Relaxed structures: Y2Si2O7

In Y2Si2O7, one Si atom in 6 was replaced by Al, Ga or Bi. All runs used one cell of 33 atoms, in which the atoms and the lattice relaxed.

Al substituting for Si in Y2Si2O7 (C2/m), 1 in 6, spin-polarized, relaxed in PBEsol (VASP):
33
Lattice="-5.8229 0 -4.659 -4.3868 4.5393 4.7096 4.3868 4.5393 -4.7096" pbc="T T T"
Si -0.317 4.539 -7.477
O -1.883 4.539 -6.978
Si -3.487 4.539 -6.599
O 0.575 4.539 -6.094
O -3.797 3.191 -5.712
O -3.797 5.888 -5.712
Y -2.417 1.778 -4.702
Y -2.417 7.3 -4.702
O -4.424 1.355 -3.658
O -1.046 3.198 -3.671
O -1.046 5.88 -3.671
O -4.424 7.724 -3.658
O 1.521 4.539 -3.356
O -5.334 4.539 -3.292
Si -1.335 4.539 -2.763
O -2.916 4.539 -2.323
Si -4.494 4.539 -1.892
O -0.499 4.539 -1.357
O -7.366 4.539 -1.309
O -4.796 3.19 -0.994
O -4.796 5.888 -0.994
O -1.43 1.477 -0.933
O -1.43 7.602 -0.933
Y -3.378 1.766 0.04
Y -0.006 2.805 -0.011
Y -0.006 6.273 -0.011
Y -3.378 7.313 0.04
O -2.003 3.186 1.052
O -2.003 5.893 1.052
O -6.336 4.539 1.297
Si -2.323 4.539 1.908
O -3.903 4.539 2.31
Al -5.565 4.539 2.887

Ga substituting for Si in Y2Si2O7 (C2/m), 1 in 6, spin-polarized, relaxed in PBEsol (VASP):
33
Lattice="-5.8294 0 -4.666 -4.4044 4.5473 4.7328 4.4044 4.5473 -4.7328" pbc="T T T"
Si -0.299 4.547 -7.493
O -1.876 4.547 -7.012
Si -3.478 4.547 -6.625
O 0.571 4.547 -6.095
O -3.796 3.202 -5.734
O -3.796 5.893 -5.734
Y -2.415 1.788 -4.728
Y -5.821 2.82 -4.669
Y -5.821 6.275 -4.669
Y -2.415 7.306 -4.728
O -4.424 1.354 -3.66
O -1.055 3.206 -3.674
O -1.055 5.888 -3.674
O -4.424 7.741 -3.66
O 1.533 4.547 -3.375
O -5.332 4.547 -3.285
Si -1.339 4.547 -2.76
O -2.917 4.547 -2.307
Si -4.496 4.547 -1.88
O -0.49 4.547 -1.36
O -7.38 4.547 -1.31
O -4.806 3.196 -0.988
O -4.806 5.898 -0.988
O -1.456 1.547 -0.925
O -1.456 7.548 -0.925
Y -3.4 1.775 0.065
Y -3.4 7.32 0.065
O -1.986 3.188 1.059
O -1.986 5.906 1.059
O -6.379 4.547 1.248
Si -2.306 4.547 1.902
O -3.888 4.547 2.285
Ga -5.62 4.547 2.919

Bi substituting for Si in Y2Si2O7 (C2/m), 1 in 6, spin-polarized, relaxed in PBEsol (VASP):
33
Lattice="-5.8596 0.022 -4.636 -4.4956 4.5752 4.7676 4.4617 4.5432 -4.7687" pbc="T T T"
Si -0.272 4.608 -7.463
O -1.854 4.658 -6.954
Si -3.463 4.622 -6.611
O 0.603 4.615 -6.058
O -3.784 3.247 -5.762
O -3.87 5.924 -5.687
Y -2.452 1.785 -4.761
Y -2.482 7.365 -4.758
Y -5.761 2.922 -4.618
Y -5.887 6.289 -4.577
O -4.483 1.393 -3.652
O -1.081 3.221 -3.65
O -1.139 5.906 -3.666
O -4.569 7.813 -3.609
O 1.603 4.604 -3.411
O -5.339 4.634 -3.239
Si -1.387 4.568 -2.729
O -2.949 4.555 -2.216
Si -4.533 4.586 -1.812
O -0.484 4.598 -1.362
O -7.619 4.615 -1.234
O -1.612 1.913 -1.001
O -4.911 3.225 -0.972
O -4.881 5.936 -0.929
O -1.577 7.462 -0.922
Y -3.532 7.407 0.106
Y -3.501 1.93 0.253
O -2.137 5.829 1.056
O -1.706 3.051 1.211
O -6.588 4.592 1.236
O -3.859 3.866 1.793
Si -2.289 4.421 1.877
Bi -5.498 4.663 2.923
